Monoclinic CaGe2Sn3O6 from first principles

This crystal was modelled from PbSnO2 (P4mm; itself made from SnO by substitution) by replacing Pb by Ba, then replacing Ba by Ca, then replacing 66.7% of the Ca by Ge in an ordered pattern.

PBEsol: plane-wave DFT (our DFT code), gave the structure
HSE06@PBE: hybrid DFT (GPAW), at the PBEsol geometry
MACE-MPA-0: machine-learned potential, relaxed for itself

Computing times, on virtual CPUs of a shared Intel Xeon (Granite Rapids) server
Method | k-points | One run
PBEsol (our DFT code) | 5×5×4 | 52 s on 1 CPU
HSE06@PBE (GPAW) | 3×3×2 | not given
MACE-MPA-0 | n/a | under 1 s on 1 CPU
One run is the wall time to compute the 12-atom cell from scratch, at fixed geometry with those k-points, plus any analysis of its bands, orbitals and charges, which differs between methods.

A machine-learned potential finds that this structure, once disturbed, distorts and gains at least 37 meV per atom. The HSE06@PBE k-mesh misses a band edge, which was reached by a step of 0.34 eV along the PBEsol bands.

The crystal is monoclinic (Cm). Its primitive cell in extended XYZ format, in Å:
12
Lattice="-3.7506 3.7506 0 0.0418 -3.7087 4.6525 3.78 3.78 4.7451" pbc="T T T"
O -1.829 0.126 4.739
O -1.84 3.775 4.641
O 1.895 3.683 4.633
O 0.126 -1.829 4.739
O 0.024 1.911 4.641
O -0.067 5.646 4.633
Sn -0.022 -0.022 1.116
Sn 0.036 0.036 5.853
Sn 0.037 3.787 5.739
Ge 1.924 1.924 3.663
Ge -1.845 1.905 3.735
Ca 1.988 1.988 8.254

Method | Band gap (eV) | Formation energy (eV/atom) | Volume per atom (Å³) | Harmonic-mean electron mass (m_e)
PBEsol | 1.11 | −1.509 | 16.43 | 0.422
HSE06@PBE | 1.88 | n/a | n/a | n/a
MACE-MPA-0 | n/a | −1.586 | 18.67 | n/a

In PBEsol the gap is indirect; the valence edge is mainly O p, Ge s and Sn s; the conduction edge is mainly Sn p and Ge p. mBJ in the program VASP has no result, as it failed a test of convergence.

At 0 K, PBEsol finds it unstable, with imaginary vibration at the zone centre (down to 111i cm⁻¹).